Relaxed structures: SnS2

Biaxial strain was applied to a sheet of SnS2 in its plane. Positive strain is tensile. Only the atoms relaxed in the strained cells.

A sheet of SnS2, +0.75% biaxial strain in its plane, relaxed in PBEsol (VASP):
3
Lattice="-1.8359 -3.1798 0 3.6718 0 0 0 0 15.9576" pbc="T T F"
S 0 0 6.514
Sn 0 -2.12 7.979
S 1.836 -1.06 9.444

A sheet of SnS2, +1.5% biaxial strain in its plane, relaxed in PBEsol (VASP):
3
Lattice="-1.8495 -3.2035 0 3.6991 0 0 0 0 15.9576" pbc="T T F"
S 0 0 6.524
Sn 0 -2.136 7.979
S 1.85 -1.068 9.434

A sheet of SnS2, +3% biaxial strain in its plane, relaxed in PBEsol (VASP):
3
Lattice="-1.8769 -3.2508 0 3.7538 0 0 0 0 15.9576" pbc="T T F"
S 0 0 6.544
Sn 0 -2.167 7.979
S 1.877 -1.084 9.414
